Relaxed structures: LaAgIn5

Biaxial strain was applied to LaAgIn5 in the (001) plane. Positive strain is tensile. Indices refer to the conventional cell of the ordered crystal (P4/mmm). The atoms and the rest of the lattice relaxed, so that the only stress is the imposed one.

LaAgIn5 (P4/mmm), relaxed in PBEsol:
{"group": "P4/mmm", "cell": {"a": 4.811, "c": 7.548}, "sites": [["Ag", "1b", 0, 0, 0.5], ["In", "1c", 0.5, 0.5, 0], ["In", "4i", 0, 0.5, 0.2957], ["La", "1a", 0, 0, 0]]}

LaAgIn5 (P4/mmm), relaxed in HSE06:
{"group": "P4/mmm", "cell": {"a": 4.868, "c": 7.682}, "sites": [["Ag", "1b", 0, 0, 0.5], ["In", "1c", 0.5, 0.5, 0], ["In", "4i", 0, 0.5, 0.2966], ["La", "1a", 0, 0, 0]]}

LaAgIn5 (P4/mmm), -0.75% biaxial strain in the (001) plane, relaxed in r2SCAN:
{"group": "P4/mmm", "cell": {"a": 4.837, "c": 7.681}, "sites": [["Ag", "1b", 0, 0, 0.5], ["In", "1c", 0.5, 0.5, 0], ["In", "4i", 0, 0.5, 0.2976], ["La", "1a", 0, 0, 0]]}

LaAgIn5 (P4/mmm), -0.75% biaxial strain in the (001) plane, relaxed in PBEsol:
{"group": "P4/mmm", "cell": {"a": 4.775, "c": 7.609}, "sites": [["Ag", "1b", 0, 0, 0.5], ["In", "1c", 0.5, 0.5, 0], ["In", "4i", 0, 0.5, 0.2961], ["La", "1a", 0, 0, 0]]}

LaAgIn5 (P4/mmm), -0.75% biaxial strain in the (001) plane, relaxed in HSE06:
{"group": "P4/mmm", "cell": {"a": 4.831, "c": 7.739}, "sites": [["Ag", "1b", 0, 0, 0.5], ["In", "1c", 0.5, 0.5, 0], ["In", "4i", 0, 0.5, 0.2968], ["La", "1a", 0, 0, 0]]}

LaAgIn5 (P4/mmm), -1.5% biaxial strain in the (001) plane, relaxed in r2SCAN:
{"group": "P4/mmm", "cell": {"a": 4.801, "c": 7.743}, "sites": [["Ag", "1b", 0, 0, 0.5], ["In", "1c", 0.5, 0.5, 0], ["In", "4i", 0, 0.5, 0.298], ["La", "1a", 0, 0, 0]]}

LaAgIn5 (P4/mmm), -1.5% biaxial strain in the (001) plane, relaxed in PBEsol:
{"group": "P4/mmm", "cell": {"a": 4.739, "c": 7.672}, "sites": [["Ag", "1b", 0, 0, 0.5], ["In", "1c", 0.5, 0.5, 0], ["In", "4i", 0, 0.5, 0.2964], ["La", "1a", 0, 0, 0]]}

LaAgIn5 (P4/mmm), -1.5% biaxial strain in the (001) plane, relaxed in HSE06:
{"group": "P4/mmm", "cell": {"a": 4.794, "c": 7.792}, "sites": [["Ag", "1b", 0, 0, 0.5], ["In", "1c", 0.5, 0.5, 0], ["In", "4i", 0, 0.5, 0.297], ["La", "1a", 0, 0, 0]]}

LaAgIn5 (P4/mmm), -2.25% biaxial strain in the (001) plane, relaxed in r2SCAN:
{"group": "P4/mmm", "cell": {"a": 4.764, "c": 7.81}, "sites": [["Ag", "1b", 0, 0, 0.5], ["In", "1c", 0.5, 0.5, 0], ["In", "4i", 0, 0.5, 0.2982], ["La", "1a", 0, 0, 0]]}

LaAgIn5 (P4/mmm), -2.25% biaxial strain in the (001) plane, relaxed in PBEsol:
{"group": "P4/mmm", "cell": {"a": 4.703, "c": 7.74}, "sites": [["Ag", "1b", 0, 0, 0.5], ["In", "1c", 0.5, 0.5, 0], ["In", "4i", 0, 0.5, 0.2966], ["La", "1a", 0, 0, 0]]}

LaAgIn5 (P4/mmm), -2.25% biaxial strain in the (001) plane, relaxed in HSE06:
{"group": "P4/mmm", "cell": {"a": 4.758, "c": 7.84}, "sites": [["Ag", "1b", 0, 0, 0.5], ["In", "1c", 0.5, 0.5, 0], ["In", "4i", 0, 0.5, 0.297], ["La", "1a", 0, 0, 0]]}

LaAgIn5 (P4/mmm), -2.25% biaxial strain in the (001) plane, other dimensions held, relaxed in r2SCAN:
{"group": "P4/mmm", "cell": {"a": 4.764, "c": 7.616}, "sites": [["Ag", "1b", 0, 0, 0.5], ["In", "1c", 0.5, 0.5, 0], ["In", "4i", 0, 0.5, 0.2975], ["La", "1a", 0, 0, 0]]}

LaAgIn5 (P4/mmm), -2.25% biaxial strain in the (001) plane, other dimensions held, relaxed in PBEsol:
{"group": "P4/mmm", "cell": {"a": 4.703, "c": 7.548}, "sites": [["Ag", "1b", 0, 0, 0.5], ["In", "1c", 0.5, 0.5, 0], ["In", "4i", 0, 0.5, 0.2959], ["La", "1a", 0, 0, 0]]}

LaAgIn5 (P4/mmm), -2.25% biaxial strain in the (001) plane, other dimensions held, relaxed in HSE06:
{"group": "P4/mmm", "cell": {"a": 4.758, "c": 7.683}, "sites": [["Ag", "1b", 0, 0, 0.5], ["In", "1c", 0.5, 0.5, 0], ["In", "4i", 0, 0.5, 0.2966], ["La", "1a", 0, 0, 0]]}
